Crystal record: YFeO3 (R-3c)

This crystal was derived from LaCoO3 (P-1) by replacing La by Y, then replacing Co by Fe.

LDA: plane-wave DFT (VASP), gave the structure
CHGNet 0.3.0: machine-learned potential, relaxed for itself
PBE: plane-wave DFT (Quantum ESPRESSO), at the LDA geometry

Computing times, on virtual CPUs of a shared server
Method | k-points | One run
LDA (VASP) | 7×7×7 | not given
PBE (Quantum ESPRESSO) | 7×7×7 | 3.1 min on 4 CPUs
CHGNet 0.3.0 | n/a | under 1 s on 1 CPU
One run is the wall time to compute the 10-atom cell from scratch, at fixed geometry with those k-points, plus any analysis of its bands, orbitals and charges, which differs between methods.

A machine-learned potential finds that this structure, once disturbed, distorts and gains at least 37 meV per atom. LDA often misses the gap of magnetic compounds like this one. The density of states is a broadened average over interpolated bands, and can be 20% or more from the value at the Fermi level itself. Bulk YFeO3 was computed with parallel spins. At its relaxed geometry under LDA, one antiparallel start ends about 105 meV per magnetic atom higher, and no other order was tried.

data_YFeO3
_symmetry_space_group_name_H-M 'R-3c'
_symmetry_Int_Tables_number 167
_cell_length_a 5.296
_cell_length_b 5.296
_cell_length_c 12.104
_cell_angle_alpha 90
_cell_angle_beta 90
_cell_angle_gamma 120
loop_
_atom_site_label
_atom_site_fract_x
_atom_site_fract_y
_atom_site_fract_z
O1 0 0.5868 0.25
Fe1 0 0 0
Y1 0 0 0.25

Formation energy (eV/atom): LDA gives −2.788
Spin moment per atom (μB): LDA gives 0.20, PBE gives 0.43
Volume per atom (Å³): LDA gives 9.80, CHGNet 0.3.0 gives 11.67
Density of states at E_F (states/eV per atom): LDA gives 0.63, PBE gives 0.72

It has no band gap in LDA, and the states at the Fermi level are mainly Fe d. LDA in the program Quantum ESPRESSO has no result, as it failed a test of convergence. Local-orbital PBE in the program CP2K has no result, as it didn't converge within the allowed steps.

A sample of this composition has been made, with a cell that fits Pnma (Singh et al., 2019).

At 0 K, CHGNet 0.3.0 finds it unstable, with imaginary vibration at the zone centre (down to 162i cm⁻¹).